Relaxed structures: BaSr2Ti3O9

A uniaxial stress strained BaSr2Ti3O9 along [110]. Positive strain is tensile. The atoms and the rest of the lattice relaxed, so that the only stress is the imposed one.

BaSr2Ti3O9 (P4/mmm), -1.5% uniaxial strain along [110], relaxed in PBEsol (VASP):
{"group": "Cmmm", "cell": {"a": 5.463, "b": 5.566, "c": 11.808}, "sites": [["Ba", "2a", 0, 0, 0], ["O", "2b", 0, 0.5, 0], ["O", "4f", 0.25, 0.25, 0.5], ["O", "4l", 0, 0.5, 0.3351], ["O", "8m", 0.25, 0.25, 0.1726], ["Sr", "4k", 0, 0, 0.3353], ["Ti", "2c", 0, 0.5, 0.5], ["Ti", "4l", 0, 0.5, 0.1706]]}

BaSr2Ti3O9 (P4/mmm), +1.5% uniaxial strain along [110], relaxed in PBEsol (VASP):
{"group": "Cmmm", "cell": {"a": 5.528, "b": 5.63, "c": 11.722}, "sites": [["Ba", "2a", 0, 0, 0], ["O", "2b", 0, 0.5, 0], ["O", "4f", 0.25, 0.25, 0.5], ["O", "4l", 0, 0.5, 0.335], ["O", "8m", 0.25, 0.25, 0.1725], ["Sr", "4k", 0, 0, 0.3352], ["Ti", "2c", 0, 0.5, 0.5], ["Ti", "4l", 0, 0.5, 0.1704]]}

BaSr2Ti3O9 (P4/mmm), +3% uniaxial strain along [110], relaxed in PBEsol (VASP):
{"group": "Cmmm", "cell": {"a": 5.512, "b": 5.713, "c": 11.682}, "sites": [["Ba", "2a", 0, 0, 0], ["O", "2b", 0, 0.5, 0], ["O", "4f", 0.25, 0.25, 0.5], ["O", "4l", 0, 0.5, 0.3349], ["O", "8m", 0.25, 0.25, 0.1724], ["Sr", "4k", 0, 0, 0.3352], ["Ti", "2c", 0, 0.5, 0.5], ["Ti", "4l", 0, 0.5, 0.1703]]}

BaSr2Ti3O9 (P4/mmm), +3% uniaxial strain along [110], other dimensions held, relaxed in PBEsol (VASP):
{"group": "Cmmm", "cell": {"a": 5.546, "b": 5.713, "c": 11.763}, "sites": [["Ba", "2a", 0, 0, 0], ["O", "2b", 0, 0.5, 0], ["O", "4f", 0.25, 0.25, 0.5], ["O", "4l", 0, 0.5, 0.335], ["O", "8m", 0.25, 0.25, 0.1724], ["Sr", "4k", 0, 0, 0.3352], ["Ti", "2c", 0, 0.5, 0.5], ["Ti", "4l", 0, 0.5, 0.1704]]}
